Relaxed structures: GeSiCSn

In GeSiCSn, every Ge atom was replaced by V or Pb. Each began in the structure of GeSiCSn, and the atoms and the lattice relaxed within its symmetry.

GeSiCSn (Pmm2), relaxed in r2SCAN (VASP):
{"group": "Pmm2", "cell": {"a": 3.665, "b": 3.761, "c": 10.678}, "sites": [["C", "1a", 0, 0, 0.0233], ["C", "1d", 0.5, 0.5, 0.2545], ["Ge", "1a", 0, 0, 0.4756], ["Ge", "1d", 0.5, 0.5, 0.7419], ["Si", "1b", 0, 0.5, 0.3426], ["Si", "1c", 0.5, 0, 0.6121], ["Sn", "1b", 0, 0.5, 0.9102], ["Sn", "1c", 0.5, 0, 0.1398]]}

GeSiCSn (Pmm2), relaxed in PBEsol (Quantum ESPRESSO):
{"group": "Pmm2", "cell": {"a": 3.619, "b": 3.759, "c": 10.71}, "sites": [["C", "1a", 0, 0, 0.0236], ["C", "1d", 0.5, 0.5, 0.2545], ["Ge", "1a", 0, 0, 0.4739], ["Ge", "1d", 0.5, 0.5, 0.7411], ["Si", "1b", 0, 0.5, 0.3415], ["Si", "1c", 0.5, 0, 0.6117], ["Sn", "1b", 0, 0.5, 0.913], ["Sn", "1c", 0.5, 0, 0.1407]]}

VSiCSn (Pmm2), spin-polarized, unstable to distortion according to a learned potential, relaxed in r2SCAN (VASP):
{"group": "Pmm2", "cell": {"a": 3.241, "b": 3.416, "c": 13.101}, "sites": [["C", "1a", 0, 0, 0.0337], ["C", "1d", 0.5, 0.5, 0.2424], ["Si", "1b", 0, 0.5, 0.3202], ["Si", "1c", 0.5, 0, 0.6136], ["Sn", "1b", 0, 0.5, 0.9321], ["Sn", "1c", 0.5, 0, 0.1378], ["V", "1a", 0, 0, 0.4683], ["V", "1d", 0.5, 0.5, 0.752]]}

VSiCSn (Pmm2), spin-polarized, unstable to distortion according to a learned potential, relaxed in PBEsol (Quantum ESPRESSO):
{"group": "Pmm2", "cell": {"a": 3.193, "b": 3.351, "c": 13.05}, "sites": [["C", "1a", 0, 0, 0.0319], ["C", "1d", 0.5, 0.5, 0.2432], ["Si", "1b", 0, 0.5, 0.3222], ["Si", "1c", 0.5, 0, 0.6145], ["Sn", "1b", 0, 0.5, 0.9288], ["Sn", "1c", 0.5, 0, 0.137], ["V", "1a", 0, 0, 0.4696], ["V", "1d", 0.5, 0.5, 0.753]]}

PbSiCSn (Pmm2), unstable to distortion according to a learned potential, relaxed in r2SCAN (VASP):
{"group": "Pmm2", "cell": {"a": 3.31, "b": 3.518, "c": 14.851}, "sites": [["C", "1a", 0, 0, 0.0504], ["C", "1d", 0.5, 0.5, 0.2315], ["Pb", "1a", 0, 0, 0.443], ["Pb", "1d", 0.5, 0.5, 0.7725], ["Si", "1b", 0, 0.5, 0.2959], ["Si", "1c", 0.5, 0, 0.6064], ["Sn", "1b", 0, 0.5, 0.961], ["Sn", "1c", 0.5, 0, 0.1394]]}

PbSiCSn (Pmm2), unstable to distortion according to a learned potential, relaxed in PBEsol (Quantum ESPRESSO):
{"group": "Pmm2", "cell": {"a": 3.289, "b": 3.478, "c": 14.771}, "sites": [["C", "1a", 0, 0, 0.0489], ["C", "1d", 0.5, 0.5, 0.2314], ["Pb", "1a", 0, 0, 0.4445], ["Pb", "1d", 0.5, 0.5, 0.7729], ["Si", "1b", 0, 0.5, 0.2964], ["Si", "1c", 0.5, 0, 0.6078], ["Sn", "1b", 0, 0.5, 0.9592], ["Sn", "1c", 0.5, 0, 0.1389]]}

PbSiCSn (Pmm2), held on the lattice of GeSiCSn, relaxed in r2SCAN (VASP):
{"group": "Pmm2", "cell": {"a": 3.665, "b": 3.761, "c": 10.679}, "sites": [["C", "1a", 0, 0, 0.0375], ["C", "1d", 0.5, 0.5, 0.2421], ["Pb", "1a", 0, 0, 0.4602], ["Pb", "1d", 0.5, 0.5, 0.7559], ["Si", "1b", 0, 0.5, 0.3085], ["Si", "1c", 0.5, 0, 0.6119], ["Sn", "1b", 0, 0.5, 0.9416], ["Sn", "1c", 0.5, 0, 0.1422]]}

PbSiCSn (Pmm2), held on the lattice of GeSiCSn, relaxed in PBEsol (Quantum ESPRESSO):
{"group": "Pmm2", "cell": {"a": 3.618, "b": 3.759, "c": 10.71}, "sites": [["C", "1a", 0, 0, 0.0377], ["C", "1d", 0.5, 0.5, 0.2421], ["Pb", "1a", 0, 0, 0.4582], ["Pb", "1d", 0.5, 0.5, 0.7553], ["Si", "1b", 0, 0.5, 0.3067], ["Si", "1c", 0.5, 0, 0.6113], ["Sn", "1b", 0, 0.5, 0.9453], ["Sn", "1c", 0.5, 0, 0.1435]]}
